Relaxed structures: LiInBr2I2

Sheets with different numbers of (100) layers were taken from layered LiInBr2I2, stacked as in the bulk. Indices refer to the conventional cell of the ordered crystal (P2/m). Each sheet stands free in vacuum, and its atoms and in-plane lattice relaxed.

A sheet of LiInBr2I2 (P2/m), 1 layer, relaxed in PBE+D3(BJ) (Quantum ESPRESSO):
6
Lattice="4.0895 0 0 0 6.8874 0 0 0 16.6188" pbc="T T F"
I 0 2.31 6.487
Br 2.045 5.692 6.894
Li 0 0 8.309
In 2.045 3.444 8.309
Br 2.045 1.195 9.724
I 0 4.578 10.132

A sheet of LiInBr2I2 (P2/m), 2 layers, relaxed in PBE+D3(BJ) (Quantum ESPRESSO):
12
Lattice="4.0889 0 0 0 6.8724 0 0 0 23.2165" pbc="T T F"
I 0 2.435 6.483
Br 2.044 5.816 6.872
Li 0 0.117 8.286
In 2.044 3.575 8.301
Br 2.044 1.303 9.702
I 0 4.682 10.12
I 0 1.368 13.097
Br 2.044 4.747 13.515
In 2.044 2.475 14.915
Li 0 5.933 14.93
Br 2.044 0.235 16.345
I 0 3.616 16.734
